Relaxed structures: NaNdS2

Films of NaNdS2 with (11-20) faces were cut to different thicknesses. Each has the bulk's composition, and bare surfaces. Indices refer to the conventional cell of the ordered crystal (R-3m). On the cubic axes of the simpler crystal in which Na and Nd aren't told apart, (11-20) is of the type {110}. The in-plane lattice was held at the bulk's, and all atoms relaxed.

NaNdS2 (R-3m), spin-polarized, relaxed in PBE:
{"group": "R-3m", "cell": {"a": 4.13, "c": 19.887}, "sites": [["Na", "3b", 0, 0, 0.5], ["Nd", "3a", 0, 0, 0], ["S", "6c", 0, 0, 0.2569]]}

The (11-20) surface of NaNdS2 (R-3m), 4.1 Å film, spin-polarized, relaxed in PBE:
8
Lattice="7.0449 0 0 -2.4217 6.7319 0 0 0 15.0652" pbc="T T F"
S 0.984 1.747 6.511
S 3.639 4.985 6.511
Na 3.522 0 6.802
Nd -1.211 3.366 6.846
Nd 0 0 8.22
Na 2.312 3.366 8.263
S 4.85 1.619 8.554
S -0.226 5.112 8.554
